Relaxed structures: TiPdNiAl

In TiPdNiAl, every Al atom was replaced by Ga, In or Sn. Each began in the structure of TiPdNiAl, and the atoms and the lattice relaxed within its symmetry.

TiPdNiAl (F-43m), relaxed in M06-SX (VASP):
{"group": "F-43m", "cell": {"a": 6.041}, "sites": [["Al", "4b", 0, 0, 0.5], ["Ni", "4c", 0.25, 0.25, 0.25], ["Pd", "4d", 0.25, 0.25, 0.75], ["Ti", "4a", 0, 0, 0]]}

TiPdNiAl (F-43m), relaxed in HSE06 (our DFT code):
{"group": "F-43m", "cell": {"a": 6.042}, "sites": [["Al", "4b", 0, 0, 0.5], ["Ni", "4c", 0.25, 0.25, 0.25], ["Pd", "4d", 0.25, 0.25, 0.75], ["Ti", "4a", 0, 0, 0]]}

TiPdNiGa (F-43m), relaxed in M06-SX (VASP):
{"group": "F-43m", "cell": {"a": 6.042}, "sites": [["Ga", "4b", 0, 0, 0.5], ["Ni", "4c", 0.25, 0.25, 0.25], ["Pd", "4d", 0.25, 0.25, 0.75], ["Ti", "4a", 0, 0, 0]]}

TiPdNiGa (F-43m), relaxed in HSE06 (our DFT code):
{"group": "F-43m", "cell": {"a": 6.038}, "sites": [["Ga", "4b", 0, 0, 0.5], ["Ni", "4c", 0.25, 0.25, 0.25], ["Pd", "4d", 0.25, 0.25, 0.75], ["Ti", "4a", 0, 0, 0]]}

TiPdNiIn (F-43m), relaxed in PBEsol (our DFT code):
{"group": "F-43m", "cell": {"a": 6.216}, "sites": [["In", "4b", 0, 0, 0.5], ["Ni", "4c", 0.25, 0.25, 0.25], ["Pd", "4d", 0.25, 0.25, 0.75], ["Ti", "4a", 0, 0, 0]]}

TiPdNiIn (F-43m), relaxed in OFR2 (VASP):
{"group": "F-43m", "cell": {"a": 6.223}, "sites": [["In", "4b", 0, 0, 0.5], ["Ni", "4c", 0.25, 0.25, 0.25], ["Pd", "4d", 0.25, 0.25, 0.75], ["Ti", "4a", 0, 0, 0]]}

TiPdNiIn (F-43m), relaxed in r2SCAN+rVV10 (our DFT code):
{"group": "F-43m", "cell": {"a": 6.229}, "sites": [["In", "4b", 0, 0, 0.5], ["Ni", "4c", 0.25, 0.25, 0.25], ["Pd", "4d", 0.25, 0.25, 0.75], ["Ti", "4a", 0, 0, 0]]}

TiPdNiIn (F-43m), relaxed in M06-SX (VASP):
{"group": "F-43m", "cell": {"a": 6.248}, "sites": [["In", "4b", 0, 0, 0.5], ["Ni", "4c", 0.25, 0.25, 0.25], ["Pd", "4d", 0.25, 0.25, 0.75], ["Ti", "4a", 0, 0, 0]]}

TiPdNiIn (F-43m), relaxed in HSE06 (our DFT code):
{"group": "F-43m", "cell": {"a": 6.246}, "sites": [["In", "4b", 0, 0, 0.5], ["Ni", "4c", 0.25, 0.25, 0.25], ["Pd", "4d", 0.25, 0.25, 0.75], ["Ti", "4a", 0, 0, 0]]}

TiPdNiSn (F-43m), relaxed in LDA (VASP):
{"group": "F-43m", "cell": {"a": 6.179}, "sites": [["Ni", "4c", 0.25, 0.25, 0.25], ["Pd", "4d", 0.25, 0.25, 0.75], ["Sn", "4b", 0, 0, 0.5], ["Ti", "4a", 0, 0, 0]]}

TiPdNiSn (F-43m), relaxed in M06-SX (VASP):
{"group": "F-43m", "cell": {"a": 6.249}, "sites": [["Ni", "4c", 0.25, 0.25, 0.25], ["Pd", "4d", 0.25, 0.25, 0.75], ["Sn", "4b", 0, 0, 0.5], ["Ti", "4a", 0, 0, 0]]}

TiPdNiSn (F-43m), relaxed in HSE06 (our DFT code):
{"group": "F-43m", "cell": {"a": 6.249}, "sites": [["Ni", "4c", 0.25, 0.25, 0.25], ["Pd", "4d", 0.25, 0.25, 0.75], ["Sn", "4b", 0, 0, 0.5], ["Ti", "4a", 0, 0, 0]]}

TiPdNiGa (F-43m), held on the lattice of TiPdNiAl, spin-polarized, relaxed in M06-SX (VASP):
{"group": "F-43m", "cell": {"a": 6.041}, "sites": [["Ga", "4b", 0, 0, 0.5], ["Ni", "4c", 0.25, 0.25, 0.25], ["Pd", "4d", 0.25, 0.25, 0.75], ["Ti", "4a", 0, 0, 0]]}

TiPdNiGa (F-43m), held on the lattice of TiPdNiAl, spin-polarized, relaxed in HSE06 (our DFT code):
{"group": "F-43m", "cell": {"a": 6.042}, "sites": [["Ga", "4b", 0, 0, 0.5], ["Ni", "4c", 0.25, 0.25, 0.25], ["Pd", "4d", 0.25, 0.25, 0.75], ["Ti", "4a", 0, 0, 0]]}
